Relaxed structures: Sc3B5As8

In Sc3B5As8, one As atom in 16 (site 8 of 8) was replaced by C or Se. All runs used one cell of 32 atoms, in which the atoms and the lattice relaxed.

C substituting for As (site 8 of 8) in Sc3B5As8 (Pm), 1 in 16, relaxed in PBEsol:
32
Lattice="-5.5755 -3.3274 -0.8421 5.5755 -3.3274 0.8421 -4.052 0 13.3143" pbc="T T T"
As 0.457 -4.991 0.566
As 0.325 -1.664 0.558
B 2.576 -1.664 0.97
As -2.487 -3.472 1.56
B 2.261 -4.991 1.718
Sc -5.34 -3.322 1.753
As 3.088 -3.183 2.402
Sc 0.236 -3.333 2.595
Sc -3.084 -1.664 3.513
Sc -3.121 -4.991 3.784
B -4.972 -3.312 4.337
As -0.493 -4.991 4.732
As -0.488 -1.664 4.714
B 0.604 -3.343 5.179
As -3.533 -3.228 5.74
As 2.043 -3.427 6.582
As -4.166 -3.304 8.203
B -7.996 -3.323 8.384
B -5.179 -4.991 8.603
As -1.407 -4.991 8.58
As -1.415 -1.664 8.588
B -5.227 -1.664 8.729
As 1.41 -3.351 9.045
B -2.421 -3.332 9.226
Sc -6.259 -3.429 10.305
As -3.428 -3.339 11.096
Sc -0.684 -3.226 11.148
As 2.147 -3.316 11.938
B -2.616 -4.991 12.078
B -2.612 -1.664 12.141
As -6.328 -1.664 12.335
C -1.147 -1.664 12.766

Se substituting for As (site 8 of 8) in Sc3B5As8 (Pm), 1 in 16, relaxed in PBEsol:
32
Lattice="-5.5984 -3.3386 -0.7264 5.5984 -3.3386 0.7264 -4.3893 0 13.6185" pbc="T T T"
As 0.381 -5.003 0.554
As 0.412 -1.664 0.573
B 2.238 -5.003 1.625
As -2.546 -3.364 1.78
Sc -5.435 -3.352 1.919
B 1.88 -1.664 2.093
As 3.052 -3.304 2.506
Sc 0.164 -3.315 2.645
Sc -3.33 -5.003 3.848
Sc -3.259 -1.664 3.834
B -5.12 -3.33 4.505
As -0.608 -5.003 4.747
As -0.633 -1.664 4.835
B 0.478 -3.337 5.231
As -3.679 -3.31 5.927
As 1.919 -3.358 6.654
As -4.395 -3.333 8.339
As -1.678 -5.003 8.682
B -8.269 -3.338 8.684
As -1.673 -1.664 8.671
B -5.434 -5.003 8.807
B -5.445 -1.664 8.832
As 1.203 -3.335 9.065
B -2.67 -3.329 9.41
Sc -6.432 -3.338 10.348
Sc -0.834 -3.329 11.075
As -3.649 -3.317 11.309
As -3.649 -0.012 11.309
B -3 -5.003 12.349
Se -6.6 -5.003 12.364
B -2.933 -1.664 12.403
As -6.713 -1.664 12.594
